Hf4AsGeN2 (P-6m2)

Hf4AsGeN2 was modelled from Hf4AuGeN2 (P-6m2) by replacing Au by As.

Our DFT code relaxed the cell in r2SCAN, with our DFT code's soft PAW datasets, plane waves to 500 eV, Gaussian smearing of 0.1 eV. A copy was also relaxed with PBEsol (our DFT code) and the machine-learned potential MACE-MPA-0.

Computing times, on virtual CPUs of a shared AMD EPYC server
Method | k-points | One run
r2SCAN (our DFT code) | 13×13×3 | 91 s on 1 CPU
PBEsol (our DFT code) | 13×13×3 | 50 s on 1 CPU
OFR2 (VASP) | 13×13×3 | not given
LAK (VASP) | 13×13×3 | not given
HSE06 (our DFT code) | 11×11×3 | 45 s on 8 CPUs
MACE-MPA-0 | n/a | under 1 s on 1 CPU
One run is the wall time to compute the 8-atom cell from scratch, at fixed geometry with those k-points, plus any analysis of its bands, orbitals and charges, which differs between methods.

The resistivity is only the part that phonons cause in a perfect, ordered crystal, by the Boltzmann equation with harmonic phonons and no thermal expansion. In tests, half of 74 compounds measured 1.1 to 2 times r2SCAN's value, or 1.2 to 2.1 times PBEsol's, in part from their defects. A quarter measured more, carbides often several times as much, and a few about a third less than was computed. Spin-orbit coupling is left out, and can matter with Hf: in tests with Ta, W, Re, Ir and Pt, leaving it out put the resistivity 4 to 36% low. The mean over directions is the inverse of the mean conductivity, and is near a polycrystal's value.

The crystal is hexagonal (P-6m2). Its primitive cell in fractional coordinates:
a, b, c = 3.343, 3.343, 12.604 Å; α, β, γ = 90°, 90°, 120°
N 0.6667 0.3333 0.2447
N 0.6667 0.3333 0.7553
Ge 0.3333 0.6667 0.5
Hf 0 0 0.3399
Hf 0 0 0.6601
Hf 0.3333 0.6667 0.1481
Hf 0.3333 0.6667 0.8519
As 0 0 0

Method | Formation energy (eV/atom) | Volume per atom (Å³) | Resistivity from phonons at 300 K (mean over directions), in μΩ cm | Bulk modulus (GPa)
r2SCAN | −1.285 | 15.25 | 25.8 | n/a
PBEsol | −1.302 | 14.94 | 18.3 | 187
MACE-MPA-0 | −1.189 | 15.34 | n/a | 156

It has no band gap in r2SCAN, and the states at the Fermi level are mainly Hf d. It has none in HSE06 either.

At 0 K, r2SCAN finds no imaginary vibration in a supercell of 400 atoms.